Computed properties of HfTa2PtSi4 (Pm)

This crystal was modelled from HfTi2PtSi4 (Pm; itself made from TiSi by substitution) by replacing Ti by Ta.

How was it computed?
The geometry is from PBEsol (VASP, 450 eV cutoff) under symmetry constraints. Values from the machine-learned potential PET-MAD-S 1.6 follow a separate relaxation.

Computing times, on virtual CPUs of a shared server
Method | k-points | One run
PBEsol (VASP) | 8×10×6 | 3 min on 2 CPUs
SCAN (VASP) | 8×10×6 | 4.7 min on 4 CPUs
PET-MAD-S 1.6 | n/a | under 1 s on 1 CPU
One run is the wall time to compute the 8-atom cell from scratch, at fixed geometry with those k-points, plus any analysis of its bands, orbitals and charges, which differs between methods.

The density of states is a broadened average over interpolated bands, and can be 20% or more from the value at the Fermi level itself.

Where are the atoms?
{"space_group": "Pm (No. 6)", "abc_angstrom": [5.124, 3.84, 6.358], "angles": [90, 98.39, 90], "sites": [["Si", "1b", 0.7892, 0.5, 0.4578], ["Si", "1a", 0.0893, 0, 0.5179], ["Si", "1a", 0.4201, 0, 0.0746], ["Si", "1b", 0.6801, 0.5, 0.012], ["Ta", "1b", 0.3109, 0.5, 0.3302], ["Ta", "1a", 0.6042, 0, 0.6967], ["Hf", "1b", 0.1514, 0.5, 0.8173], ["Pt", "1a", 0.9548, 0, 0.0935]]}

What is known of its stability?
At 0 K, PET-MAD-S 1.6 finds no imaginary vibration in a supercell of 64 atoms.

What does the calculation predict?
Property | PBEsol | PET-MAD-S 1.6
Formation energy (eV/atom) | −0.511 | −0.502
Volume per atom (Å³) | 15.47 | 15.58
Bulk modulus (GPa) | n/a | 171
Density of states at E_F (states/eV per atom) | 0.38 | n/a

It has no band gap in PBEsol.